Relaxed structures: LaIrP

Biaxial strain was applied to LaIrP in the (110) plane. Positive strain is tensile. Indices refer to the conventional cell of the ordered crystal (I41md). The atoms and the rest of the lattice relaxed, so that the only stress is the imposed one.

LaIrP (I41md), relaxed in r2SCAN (our DFT code):
{"group": "I4_1md", "cell": {"a": 4.167, "c": 14.27}, "sites": [["Ir", "4a", 0, 0, 0.8381], ["La", "4a", 0, 0, 0.2493], ["P", "4a", 0, 0, 0.6701]]}

LaIrP (I41md), relaxed in rev-vdW-DF2 (CP2K):
{"group": "I4_1md", "cell": {"a": 4.171, "c": 14.342}, "sites": [["Ir", "4a", 0, 0, 0.8378], ["La", "4a", 0, 0, 0.2496], ["P", "4a", 0, 0, 0.6701]]}

LaIrP (I41md), -0.75% biaxial strain in the (110) plane, relaxed in r2SCAN (our DFT code):
{"group": "Fdd2", "cell": {"a": 5.851, "b": 5.941, "c": 14.158}, "sites": [["Ir", "8a", 0, 0, 0.0883], ["La", "8a", 0, 0, 0.4993], ["P", "8a", 0, 0, 0.9198]]}

LaIrP (I41md), -0.75% biaxial strain in the (110) plane, relaxed in PBEsol (our DFT code):
{"group": "Fdd2", "cell": {"a": 5.786, "b": 5.877, "c": 14.066}, "sites": [["Ir", "8a", 0, 0, 0.0879], ["La", "8a", 0, 0, 0.4996], ["P", "8a", 0, 0, 0.9199]]}

LaIrP (I41md), -1.5% biaxial strain in the (110) plane, relaxed in r2SCAN (our DFT code):
{"group": "Fdd2", "cell": {"a": 5.806, "b": 5.992, "c": 14.051}, "sites": [["Ir", "8a", 0, 0, 0.0885], ["La", "8a", 0, 0, 0.4994], ["P", "8a", 0, 0, 0.9195]]}

LaIrP (I41md), -1.5% biaxial strain in the (110) plane, relaxed in PBEsol (our DFT code):
{"group": "Fdd2", "cell": {"a": 5.742, "b": 5.927, "c": 13.96}, "sites": [["Ir", "8a", 0, 0, 0.0881], ["La", "8a", 0, 0, 0.4997], ["P", "8a", 0, 0, 0.9196]]}

LaIrP (I41md), -2.25% biaxial strain in the (110) plane, relaxed in r2SCAN (our DFT code):
{"group": "Fdd2", "cell": {"a": 5.762, "b": 6.046, "c": 13.944}, "sites": [["Ir", "8a", 0, 0, 0.0887], ["La", "8a", 0, 0, 0.4996], ["P", "8a", 0, 0, 0.9191]]}

LaIrP (I41md), -2.25% biaxial strain in the (110) plane, relaxed in PBEsol (our DFT code):
{"group": "Fdd2", "cell": {"a": 5.698, "b": 5.981, "c": 13.854}, "sites": [["Ir", "8a", 0, 0, 0.0884], ["La", "8a", 0, 0, 0.4999], ["P", "8a", 0, 0, 0.9192]]}

LaIrP (I41md), -2.25% biaxial strain in the (110) plane, relaxed in rev-vdW-DF2 (CP2K):
{"group": "Fdd2", "cell": {"a": 5.767, "b": 6.045, "c": 14.016}, "sites": [["Ir", "8a", 0, 0, 0.0884], ["La", "8a", 0, 0, 0.5], ["P", "8a", 0, 0, 0.9191]]}

LaIrP (I41md), -2.25% biaxial strain in the (110) plane, other dimensions held, relaxed in r2SCAN (our DFT code):
{"group": "Fdd2", "cell": {"a": 5.762, "b": 5.895, "c": 13.944}, "sites": [["Ir", "8a", 0, 0, 0.0882], ["La", "8a", 0, 0, 0.4997], ["P", "8a", 0, 0, 0.9196]]}

LaIrP (I41md), -2.25% biaxial strain in the (110) plane, other dimensions held, relaxed in PBEsol (our DFT code):
{"group": "Fdd2", "cell": {"a": 5.698, "b": 5.83, "c": 13.854}, "sites": [["Ir", "8a", 0, 0, 0.0879], ["La", "8a", 0, 0, 0.4999], ["P", "8a", 0, 0, 0.9197]]}
